Crystal record: Zr4Pd3PtIn8 (I4/mmm)

This crystal was built from ZrPdIn2 (P4/mmm) by replacing 25% of the Pd by Pt in an ordered pattern.

How was it computed?
Structure relaxed by r2SCAN in our DFT code. Also run on that structure: the hybrid HSE06 (our DFT code). Relaxed separately: PBEsol (our DFT code) and the machine-learned potential PET-OMat-S.

Computing times, on virtual CPUs of a shared AMD EPYC server
Method | k-points | One run
r2SCAN (our DFT code) | 5×5×5 | 76 s on 1 CPU
r2SCAN (GPAW) | 5×5×5 | not given
PBEsol (our DFT code) | 5×5×5 | 43 s on 1 CPU
r2SCAN+SOC (our DFT code) | 5×5×5 | 1.7 min on 4 CPUs
HSE06 (our DFT code) | 5×5×5 | 54 s on 12 CPUs
PET-OMat-S | n/a | under 1 s on 1 CPU
One run is the wall time to compute the 16-atom cell from scratch, at fixed geometry with those k-points, plus any analysis of its bands, orbitals and charges, which differs between methods.

HSE06 tends to make a metal's bands too wide and its moments too large, so a GGA is often nearer to measurement. The density of states is a broadened average over interpolated bands, and can be 20% or more from the value at the Fermi level itself.

What does the calculation predict?
Formation energy (eV/atom): r2SCAN gives −0.521, PBEsol gives −0.473, PET-OMat-S gives −0.428
Volume per atom (Å³): r2SCAN gives 19.70, PBEsol gives 19.21, PET-OMat-S gives 20.08
Bulk modulus (GPa): PBEsol gives 120, PET-OMat-S gives 103
Density of states within 0.4 eV of E_F (states/eV per atom): r2SCAN gives 0.42, HSE06 gives 0.36, PBEsol gives 0.46
Shear modulus (GPa): PBEsol gives 48, PET-OMat-S gives 37
Debye temperature from elasticity (K): PBEsol gives 277, PET-OMat-S gives 245

It has no band gap in r2SCAN. It has none in HSE06 either.

What is known of its stability?
At 0 K, PBEsol finds no imaginary vibration at the zone centre.

Where are the atoms?
data_Zr4Pd3PtIn8
_symmetry_space_group_name_H-M 'I4/mmm'
_symmetry_Int_Tables_number 139
_cell_length_a 6.493
_cell_length_b 6.493
_cell_length_c 14.952
_cell_angle_alpha 90
_cell_angle_beta 90
_cell_angle_gamma 90
loop_
_atom_site_label
_atom_site_fract_x
_atom_site_fract_y
_atom_site_fract_z
Zr1 0 0 0.2499
Zr2 0 0.5 0.25
Pt1 0 0 0
Pd1 0 0.5 0
Pd2 0 0 0.5
In1 0.25 0.25 0.1099